Relaxed structures: Ru3Co

Films of Ru3Co with (10-10) faces were cut to different thicknesses. Each has the bulk's composition, and bare surfaces. The in-plane lattice was held at the bulk's, and all atoms relaxed.

Ru3Co (P63/mmc), relaxed in vdW-DF3-opt1 (Quantum ESPRESSO):
{"group": "P6_3/mmc", "cell": {"a": 5.282, "c": 4.171}, "sites": [["Co", "2d", "1/3", "2/3", 0.75], ["Ru", "6h", 0.1705, 0.3409, 0.25]]}

The (10-10) surface of Ru3Co (P63/mmc), 4.6 Å film, relaxed in PBEsol (VASP):
8
Lattice="4.1616 0 0 0 5.2655 0 0 0 16.0072" pbc="T T F"
Ru 3.121 1.334 6.611
Ru 3.121 3.931 6.611
Ru 1.04 0 7.238
Co 1.04 2.633 7.292
Co 3.121 0 8.715
Ru 3.121 2.633 8.77
Ru 1.04 1.299 9.397
Ru 1.04 3.967 9.397

The (10-10) surface of Ru3Co (P63/mmc), 4.6 Å film, relaxed in vdW-DF3-opt1 (Quantum ESPRESSO):
8
Lattice="4.1716 0 0 0 5.282 0 0 0 16.0072" pbc="T T F"
Ru 3.129 1.345 6.605
Ru 3.129 3.937 6.605
Ru 1.043 0 7.232
Co 1.043 2.641 7.298
Co 3.129 0 8.71
Ru 3.129 2.641 8.775
Ru 1.043 1.296 9.402
Ru 1.043 3.986 9.402

The (10-10) surface of Ru3Co (P63/mmc), 13.7 Å film, spin-polarized, relaxed in PBEsol (VASP):
24
Lattice="4.1616 0 0 0 5.2655 0 0 0 25.1273" pbc="T T F"
Ru 3.121 1.329 6.564
Ru 3.121 3.937 6.564
Ru 1.04 0 7.244
Co 1.04 2.633 7.302
Ru 3.121 2.633 8.717
Co 3.121 0 8.772
Ru 1.04 1.287 9.497
Ru 1.04 3.978 9.497
Ru 3.121 1.292 11.057
Ru 3.121 3.973 11.057
Co 1.04 0 11.8
Ru 1.04 2.633 11.826
Ru 3.121 0 13.301
Co 3.121 2.633 13.327
Ru 1.04 1.341 14.07
Ru 1.04 3.925 14.07
Ru 3.121 1.346 15.63
Ru 3.121 3.92 15.63
Ru 1.04 0 16.41
Co 1.04 2.633 16.355
Co 3.121 0 17.825
Ru 3.121 2.633 17.884
Ru 1.04 1.304 18.563
Ru 1.04 3.961 18.563
